Relaxed structures: ScAuGe

In ScAuGe, every Sc atom was replaced by La, Dy or Lu. Each began in the structure of ScAuGe, and the atoms and the lattice relaxed within its symmetry.

ScAuGe (P63mc), relaxed in LDA (GPAW):
{"group": "P6_3mc", "cell": {"a": 4.274, "c": 6.73}, "sites": [["Au", "2b", "1/3", "2/3", 0.6988], ["Ge", "2b", "1/3", "2/3", 0.2981], ["Sc", "2a", 0, 0, 0.0023]]}

DyAuGe (P63mc), spin-polarized, relaxed in PBEsol (VASP):
{"group": "P6_3mc", "cell": {"a": 4.413, "c": 7.248}, "sites": [["Au", "2b", "1/3", "2/3", 0.7134], ["Dy", "2a", 0, 0, 0.4977], ["Ge", "2b", "1/3", "2/3", 0.2881]]}

LuAuGe (P63mc), relaxed in PBEsol (VASP):
{"group": "P6_3mc", "cell": {"a": 4.382, "c": 7.026}, "sites": [["Au", "2b", "1/3", "2/3", 0.7036], ["Ge", "2b", "1/3", "2/3", 0.2944], ["Lu", "2a", 0, 0, 0.0012]]}

LuAuGe (P63mc), relaxed in r2SCAN (GPAW):
{"group": "P6_3mc", "cell": {"a": 4.399, "c": 7.157}, "sites": [["Au", "2b", "1/3", "2/3", 0.7018], ["Ge", "2b", "1/3", "2/3", 0.2968], ["Lu", "2a", 0, 0, 0.0006]]}

LuAuGe (P63mc), held on the lattice of ScAuGe, relaxed in PBEsol (VASP):
{"group": "P6_3mc", "cell": {"a": 4.31, "c": 6.785}, "sites": [["Au", "2b", "1/3", "2/3", 0.7065], ["Ge", "2b", "1/3", "2/3", 0.2926], ["Lu", "2a", 0, 0, 0.0001]]}
